Relaxed structures: Ba2ZrTiO6

In Ba2ZrTiO6, a fraction x of the Ba atoms was replaced by Sr. Every composition used one cell of 10 atoms with 2 of these sites, and the atoms and the lattice relaxed.

Ba2ZrTiO6 (Fm-3m), relaxed in PBE+U (Quantum ESPRESSO):
{"group": "Fm-3m", "cell": {"a": 8.254}, "sites": [["Ba", "8c", 0.25, 0.25, 0.25], ["O", "24e", 0, 0, 0.2435], ["Ti", "4a", 0, 0, 0], ["Zr", "4b", 0, 0, 0.5]]}

BaSrZrTiO6 (F-43m), relaxed in PBE (VASP):
{"group": "F-43m", "cell": {"a": 8.178}, "sites": [["Ba", "4c", 0.25, 0.25, 0.25], ["O", "24f", 0, 0, 0.243], ["Sr", "4d", 0.25, 0.25, 0.75], ["Ti", "4a", 0, 0, 0], ["Zr", "4b", 0, 0, 0.5]]}

BaSrZrTiO6 (F-43m), relaxed in PBE+U (Quantum ESPRESSO):
{"group": "F-43m", "cell": {"a": 8.184}, "sites": [["Ba", "4a", 0, 0, 0], ["O", "24g", 0.0066, 0.25, 0.75], ["Sr", "4b", 0, 0, 0.5], ["Ti", "4d", 0.25, 0.25, 0.75], ["Zr", "4c", 0.25, 0.25, 0.25]]}

BaSrZrTiO6 (F-43m), relaxed in PBEsol (CP2K):
{"group": "F-43m", "cell": {"a": 8.113}, "sites": [["Ba", "4a", 0, 0, 0], ["O", "24g", 0.0075, 0.25, 0.75], ["Sr", "4b", 0, 0, 0.5], ["Ti", "4d", 0.25, 0.25, 0.75], ["Zr", "4c", 0.25, 0.25, 0.25]]}

Sr2ZrTiO6 (Fm-3m), unstable to distortion according to a learned potential, relaxed in PBE+U (Quantum ESPRESSO):
{"group": "Fm-3m", "cell": {"a": 8.109}, "sites": [["O", "24e", 0, 0, 0.2434], ["Sr", "8c", 0.25, 0.25, 0.25], ["Ti", "4a", 0, 0, 0], ["Zr", "4b", 0, 0, 0.5]]}

Sr2ZrTiO6 (Fm-3m), unstable to distortion according to a learned potential, relaxed in PBEsol (CP2K):
{"group": "Fm-3m", "cell": {"a": 8.044}, "sites": [["O", "24e", 0, 0, 0.2575], ["Sr", "8c", 0.25, 0.25, 0.25], ["Ti", "4b", 0, 0, 0.5], ["Zr", "4a", 0, 0, 0]]}
